Relaxed structures: WMo

In WMo, every Mo atom was replaced by Nb, Ru or Ta. Each began in the structure of WMo, and the atoms and the lattice relaxed within its symmetry.

WMo (Cmme), relaxed in SCAN (VASP):
{"group": "Cmme", "cell": {"a": 3.143, "b": 4.451, "c": 8.876}, "sites": [["Mo", "4g", 0, 0.25, 0.6255], ["W", "4g", 0, 0.25, 0.1244]]}

WNb (Cmme), relaxed in SCAN (VASP):
{"group": "Cmme", "cell": {"a": 3.203, "b": 4.548, "c": 9.153}, "sites": [["Nb", "4g", 0, 0.25, 0.6345], ["W", "4g", 0, 0.25, 0.1161]]}

WRu (P4/nmm), relaxed in r2SCAN (VASP):
{"group": "P4/nmm", "origin": 2, "cell": {"a": 2.727, "c": 8.007}, "sites": [["Ru", "2c", 0.25, 0.25, 0.3845], ["W", "2c", 0.25, 0.25, 0.8627]]}

WRu (P4/nmm), relaxed in PBEsol (VASP):
{"group": "P4/nmm", "origin": 2, "cell": {"a": 2.718, "c": 7.929}, "sites": [["Ru", "2c", 0.25, 0.25, 0.3837], ["W", "2c", 0.25, 0.25, 0.863]]}

WRu (P4/nmm), relaxed in SCAN (VASP):
{"group": "P4/nmm", "origin": 2, "cell": {"a": 2.694, "c": 7.934}, "sites": [["Ru", "2c", 0.25, 0.25, 0.3848], ["W", "2c", 0.25, 0.25, 0.8618]]}

WTa (Cmme), relaxed in SCAN (VASP):
{"group": "Cmme", "cell": {"a": 3.184, "b": 4.576, "c": 8.999}, "sites": [["Ta", "4g", 0, 0.25, 0.6317], ["W", "4g", 0, 0.25, 0.1185]]}

WTa (Cmme), held on the lattice of WMo, relaxed in r2SCAN (VASP):
{"group": "Cmme", "cell": {"a": 3.162, "b": 4.485, "c": 8.933}, "sites": [["Ta", "4g", 0, 0.25, 0.6299], ["W", "4g", 0, 0.25, 0.1203]]}

WTa (Cmme), held on the lattice of WMo, relaxed in PBEsol (VASP):
{"group": "Cmme", "cell": {"a": 3.143, "b": 4.458, "c": 8.872}, "sites": [["Ta", "4g", 0, 0.25, 0.6297], ["W", "4g", 0, 0.25, 0.1205]]}

WTa (Cmme), held on the lattice of WMo, relaxed in SCAN (VASP):
{"group": "Cmme", "cell": {"a": 3.143, "b": 4.451, "c": 8.876}, "sites": [["Ta", "4g", 0, 0.25, 0.6306], ["W", "4g", 0, 0.25, 0.1194]]}
